Relaxed structures: DyPtBi

In DyPtBi, every Dy atom was replaced by Y, La or Lu. Each began in the structure of DyPtBi, and the atoms and the lattice relaxed within its symmetry.

DyPtBi (F-43m), spin-polarized, relaxed in LDA+U (VASP):
{"group": "F-43m", "cell": {"a": 6.61}, "sites": [["Bi", "4a", 0, 0, 0], ["Dy", "4b", 0, 0, 0.5], ["Pt", "4d", 0.25, 0.25, 0.75]]}

YPtBi (F-43m), relaxed in LDA+U (VASP):
{"group": "F-43m", "cell": {"a": 6.603}, "sites": [["Bi", "4a", 0, 0, 0], ["Pt", "4d", 0.25, 0.25, 0.75], ["Y", "4b", 0, 0, 0.5]]}

LaPtBi (F-43m), relaxed in PBEsol (our DFT code):
{"group": "F-43m", "cell": {"a": 6.866}, "sites": [["Bi", "4a", 0, 0, 0], ["La", "4b", 0, 0, 0.5], ["Pt", "4d", 0.25, 0.25, 0.75]]}

LaPtBi (F-43m), relaxed in LDA+U (VASP):
{"group": "F-43m", "cell": {"a": 6.82}, "sites": [["Bi", "4a", 0, 0, 0], ["La", "4b", 0, 0, 0.5], ["Pt", "4d", 0.25, 0.25, 0.75]]}

LuPtBi (F-43m), relaxed in PBEsol (our DFT code):
{"group": "F-43m", "cell": {"a": 6.579}, "sites": [["Bi", "4a", 0, 0, 0], ["Lu", "4b", 0, 0, 0.5], ["Pt", "4d", 0.25, 0.25, 0.75]]}

LuPtBi (F-43m), relaxed in LDA+U (VASP):
{"group": "F-43m", "cell": {"a": 6.531}, "sites": [["Bi", "4a", 0, 0, 0], ["Lu", "4b", 0, 0, 0.5], ["Pt", "4d", 0.25, 0.25, 0.75]]}

LaPtBi (F-43m), held on the lattice of DyPtBi, relaxed in PBEsol (our DFT code):
{"group": "F-43m", "cell": {"a": 6.663}, "sites": [["Bi", "4a", 0, 0, 0], ["La", "4b", 0, 0, 0.5], ["Pt", "4d", 0.25, 0.25, 0.75]]}

LaPtBi (F-43m), held on the lattice of DyPtBi, relaxed in LDA+U (VASP):
{"group": "F-43m", "cell": {"a": 6.609}, "sites": [["Bi", "4a", 0, 0, 0], ["La", "4b", 0, 0, 0.5], ["Pt", "4d", 0.25, 0.25, 0.75]]}

LaPtBi (F-43m), held on the lattice of DyPtBi, relaxed in r2SCAN (our DFT code):
{"group": "F-43m", "cell": {"a": 6.715}, "sites": [["Bi", "4a", 0, 0, 0], ["La", "4b", 0, 0, 0.5], ["Pt", "4d", 0.25, 0.25, 0.75]]}
